Relaxed structures: CrBr3

Sheets with different numbers of (0001) layers were taken from layered CrBr3, stacked as in the bulk. Each sheet stands free in vacuum, and its atoms and in-plane lattice relaxed.

CrBr3 (R-3), spin-polarized, relaxed in r2SCAN+rVV10 (VASP):
{"group": "R-3", "cell": {"a": 6.327, "c": 18.325}, "sites": [["Br", "18f", 0.0009, 0.6489, 0.9218], ["Cr", "6c", 0, 0, 0.3336]]}

CrBr3 (R-3), spin-polarized, relaxed in LDA (CP2K):
{"group": "R-3", "cell": {"a": 6.213, "c": 17.758}, "sites": [["Br", "18f", 0.0011, 0.6507, 0.9206], ["Cr", "6c", 0, 0, 0.3337]]}

A sheet of CrBr3 (R-3), 1 layer, spin-polarized, relaxed in r2SCAN+rVV10 (VASP):
8
Lattice="6.3332 0 0 -3.1666 5.4847 0 0 0 15.8633" pbc="T T F"
Br 4.096 0 6.495
Br 1.118 1.937 6.495
Br -2.048 3.548 6.495
Cr 3.167 1.828 7.932
Cr 0 3.656 7.932
Br 2.237 0 9.368
Br -1.118 1.937 9.368
Br 2.048 3.548 9.368

A sheet of CrBr3 (R-3), 1 layer, spin-polarized, relaxed in LDA (CP2K):
8
Lattice="6.2019 0 0 -3.1009 5.371 0 0 0 15.8633" pbc="T T F"
Br 4.028 0 6.519
Br 1.087 1.883 6.519
Br -2.014 3.488 6.519
Cr 3.101 1.79 7.932
Cr 0 3.581 7.932
Br 2.174 0 9.344
Br -1.087 1.883 9.344
Br 2.014 3.488 9.344

A sheet of CrBr3 (R-3), 2 layers, spin-polarized, relaxed in r2SCAN+rVV10 (VASP):
16
Lattice="6.3293 0 0 -3.1647 5.4814 0 0 0 21.936" pbc="T T F"
Br 1.116 1.936 6.458
Br -2.046 3.547 6.458
Br 0.93 5.48 6.458
Cr 3.165 1.827 7.893
Cr 0 3.654 7.897
Br 2.227 0.003 9.33
Br 5.213 1.927 9.33
Br 2.054 3.551 9.33
Br 0.938 1.824 12.606
Br -2.054 3.757 12.606
Br 1.116 5.382 12.606
Cr 0 0 14.043
Cr 0 3.654 14.039
Br -0.93 1.829 15.478
Br 2.046 3.761 15.478
Br -1.116 5.373 15.478

A sheet of CrBr3 (R-3), 2 layers, spin-polarized, relaxed in LDA (CP2K):
16
Lattice="6.2071 0 0 -3.1036 5.3755 0 0 0 21.936" pbc="T T F"
Br 1.087 1.887 6.594
Br -2.013 3.49 6.594
Br 0.925 5.373 6.594
Cr 3.104 1.792 8.004
Cr 0 3.584 8.01
Br 2.169 0.003 9.416
Br 5.119 1.877 9.416
Br 2.022 3.495 9.416
Br 0.934 1.788 12.52
Br -2.022 3.672 12.52
Br 1.088 5.29 12.52
Cr 0 0 13.932
Cr 0 3.584 13.926
Br -0.925 1.794 15.342
Br 2.013 3.677 15.342
Br -1.087 5.28 15.342
